Computed properties of Pb4Hg2S3Se3 (C2/m)

Pb4Hg2S3Se3 was derived from Pb4Cd2S3Se3 (C2/m; itself made from Pb2SSe by substitution) by replacing Cd by Hg.

r2SCAN: meta-GGA DFT (our DFT code), gave the structure
PBEsol: plane-wave DFT (our DFT code), relaxed for itself
MACE-MPA-0: machine-learned potential, relaxed for itself

Computing times, on virtual CPUs of a shared AMD EPYC server
Method | k-points | One run
r2SCAN (our DFT code) | 6×6×5 | 90 s on 2 CPUs
PBEsol (our DFT code) | 6×6×5 | 1.8 min on 1 CPU
r2SCAN-L (VASP) | 6×6×5 | not given
LAK (VASP) | 6×6×5 | not given
HSE06 (our DFT code) | 6×6×5 | 73 s on 12 CPUs
MACE-MPA-0 | n/a | under 1 s on 1 CPU
One run is the wall time to compute the 12-atom cell from scratch, at fixed geometry with those k-points, plus any analysis of its bands, orbitals and charges, which differs between methods.

A machine-learned potential finds that this structure, once disturbed, distorts and gains at least 43 meV per atom. The formation energy's elemental references include the S8 molecule. The density of states is a broadened average over interpolated bands, and can be 20% or more from the value at the Fermi level itself.

The crystal is monoclinic (C2/m). Its primitive cell in extended XYZ format, in Å:
12
Lattice="-6.2269 -1.3104 3.4337 6.2269 -1.3104 3.4337 0 7.3463 -0.0221" pbc="T T T"
S 1.869 2.363 3.423
S 0 3.673 -0.011
S -1.869 2.363 3.423
Se -4.321 -1.31 3.434
Se 0 -1.31 3.434
Se 4.321 -1.31 3.434
Hg 0 3.501 5.092
Hg 0 1.225 1.753
Pb 2.068 4.792 1.676
Pb 2.068 -0.066 5.169
Pb -2.068 4.792 1.676
Pb -2.068 -0.066 5.169

At 0 K, r2SCAN finds it unstable, with imaginary vibration at the zone centre (down to 67i cm⁻¹).

Property | Method and value
Formation energy (eV/atom) | r2SCAN gives −0.467, PBEsol gives −0.372, MACE-MPA-0 gives −0.356
Volume per atom (Å³) | r2SCAN gives 26.15, PBEsol gives 25.17, MACE-MPA-0 gives 26.70
Density of states within 0.4 eV of E_F (states/eV per atom) | r2SCAN gives 0.10, PBEsol gives 0.16
Highest phonon at Γ (cm⁻¹) | r2SCAN gives 202, PBEsol gives 202, MACE-MPA-0 gives 187

It has no band gap in r2SCAN.